Computed properties of Zr3TaIn2C2 (P3m1)

This crystal was built from Zr3VIn2C2 (P3m1) by replacing V by Ta.

How was it computed?
The geometry is from r2SCAN (our DFT code, 500 eV cutoff) under symmetry constraints. Values from the hybrid HSE06 (our DFT code) and PBEsol (our DFT code) follow a separate relaxation.

Computing times, on virtual CPUs of a shared AMD EPYC server
Method | k-points | One run
r2SCAN (our DFT code) | 14×14×3 | 95 s on 1 CPU
PBEsol (our DFT code) | 14×14×3 | 57 s on 1 CPU
r2SCAN+rVV10 (our DFT code) | 14×14×3 | 60 s on 1 CPU
HSE06 (our DFT code) | 11×11×3 | 3 min on 6 CPUs
RPA@r2SCAN (VASP) | n/a | not given
One run is the wall time to compute the 8-atom cell from scratch, at fixed geometry with those k-points, plus any analysis of its bands, orbitals and charges, which differs between methods. The RPA's time for a cell covers about twenty starts of its program, on the primitive cell and several k-meshes, which count as one run.

The formation energy's elemental references include diamond-cubic C. HSE06 tends to make a metal's bands too wide and its moments too large, so a GGA is often nearer to measurement. The density of states is a broadened average over interpolated bands, and can be 20% or more from the value at the Fermi level itself.

Where are the atoms?
The crystal is trigonal (P3m1). Its primitive cell in extended XYZ format, in Å:
8
Lattice="3.3088 0 0 -1.6544 2.8655 0 0 0 14.8397" pbc="T T T"
C 1.654 0.955 6.413
C 1.654 0.955 13.669
Ta 0 1.91 12.563
Zr 0 0 0.116
Zr 0 0 5.166
Zr 0 1.91 7.672
In 0 0 10.18
In 0 1.91 2.637

What does the calculation predict?
Formation energy (eV/atom): r2SCAN gives −0.768, HSE06 gives −0.778, PBEsol gives −0.708
Volume per atom (Å³): r2SCAN gives 17.59, HSE06 gives 17.44, PBEsol gives 17.16
Bulk modulus (GPa): r2SCAN gives 136, HSE06 gives 143, PBEsol gives 138
Density of states at E_F (states/eV per atom): r2SCAN gives 0.33, HSE06 gives 0.27, PBEsol gives 0.35
Shear modulus (GPa): r2SCAN gives 89, HSE06 gives 92, PBEsol gives 88
Debye temperature from elasticity (K): r2SCAN gives 414, HSE06 gives 421, PBEsol gives 410

It has no band gap in r2SCAN, and the states at the Fermi level are mainly Zr d and Ta d. It has none in HSE06 either. The machine-learned potential SevenNet-l3i5 disagrees on the shear modulus, giving 53 GPa.

What is known of its stability?
At 0 K, PBEsol finds no imaginary vibration at the zone centre. The RPA's numerical error is about 5 meV per atom in a crystal with a clear gap and 15 in one without, or at times three times that, so it doesn't resolve smaller differences. In RPA@r2SCAN (VASP), at the r2SCAN geometry, this crystal's formation energy from the elements is −0.727 eV/atom.